Crystal record: NaZnVF6 (P42nm)

The starting structure is that of LiZnRhF6 (P42nm), with Rh replaced by V, and Li replaced by Na.

Method
VASP relaxed the atoms and the lattice in PBE+U, with PBE PAW potentials (F, Na_pv, V_pv, Zn), a 520 eV cutoff, Gaussian smearing of 0.05 eV, U = 3.25 eV on V d and 5×5×3 k-points along the computed cell's own vectors. r2SCAN was run once at that geometry, with no U, from the same starting spins. The spins are collinear and spin–orbit coupling is left out, so no moment has an orbital part. An atom's moment is the part within a sphere round it, so the atoms' moments needn't add up to the cell's. In a test, such moments on V to Ni lay typically 0.2 to 0.4 μB from measured ordered moments. In a test, a search of spin orders like the one below ended with antiparallel spins for three in four known antiferromagnets, and with parallel ones for seven in eight ferromagnets.

Computing times, on virtual CPUs of a shared Intel Xeon server
Method | k-points | Work | Runs | Total CPU time
PBE+U (VASP) | 5×5×3 | 1 cell of 18 atoms, relaxed | 3 | 27 min
r2SCAN (VASP) | 5×5×3 | 1 cell of 18 atoms, fixed geometry | 1 | 29 min
A total includes any relaxation, mostly from another method's geometry, and further runs for band edges, spin states, other properties or references, whose cells and meshes can differ.

The PBE+U formation energy is against the pure elements, each relaxed by the same method but with no U on V. It includes the fitted corrections of Wang et al. (2021) that the Materials Project uses: −0.462 eV for each F and −1.700 eV for each V. In a test on known compounds, such values lay typically 0.05 eV per atom from measured enthalpies, and over 0.18 in one case of ten. It doesn't show whether the crystal is stable against other compounds.

Results
Property | Method and value
Net spin moment of the 18-atom cell | PBE+U gives 4.00 μB, r2SCAN gives 4.00 μB
Formation energy | PBE+U gives −2.994 eV/atom
Volume | PBE+U gives 12.91 Å³ per atom

In PBE+U the state given has parallel spins, and a gap at the computed k-points. Its spins started with sizes of 3 μB on V. The crystal was first relaxed from a start with parallel spins, and one other pattern of signs was then tried at that geometry. The first state is the one given. The other had antiparallel spins that cancel, and lay within 1 meV per atom of V of it, above or below. So small a difference leaves the true order open. The relaxation kept the symmetry of the atoms and their starting spins. Any distortions of under 0.02 Å were then averaged out.

Structure
The crystal is tetragonal (P42nm). Its 18-atom cell in POSCAR format:
NaZnVF6
1.0
4.8977 0 0
0 4.8977 0
0 0 9.687
F Na V Zn
12 2 2 2
Direct
0.1793 0.8207 0.4933
0.8207 0.1793 0.4933
0.3207 0.3207 0.9933
0.6793 0.6793 0.9933
0.2035 0.7965 0.1855
0.7965 0.2035 0.1855
0.2965 0.2965 0.6855
0.7035 0.7035 0.6855
0.7849 0.2151 0.8216
0.2151 0.7849 0.8216
0.7151 0.7151 0.3216
0.2849 0.2849 0.3216
0.5 0.5 0.4996
0 0 0.9996
0.5 0.5 0.8321
0 0 0.3321
0.5 0.5 0.1676
0 0 0.6676

Spin moments in μB, in the same order of atoms:
PBE+U: 0.00 0.00 0.00 0.00 0.01 0.01 0.01 0.01 0.00 0.00 0.00 0.00 0.00 0.00 1.90 1.90 0.00 0.00
r2SCAN: 0.00 0.00 0.00 0.00 0.01 0.01 0.01 0.01 0.00 0.00 0.00 0.00 0.00 0.00 1.86 1.86 0.00 0.00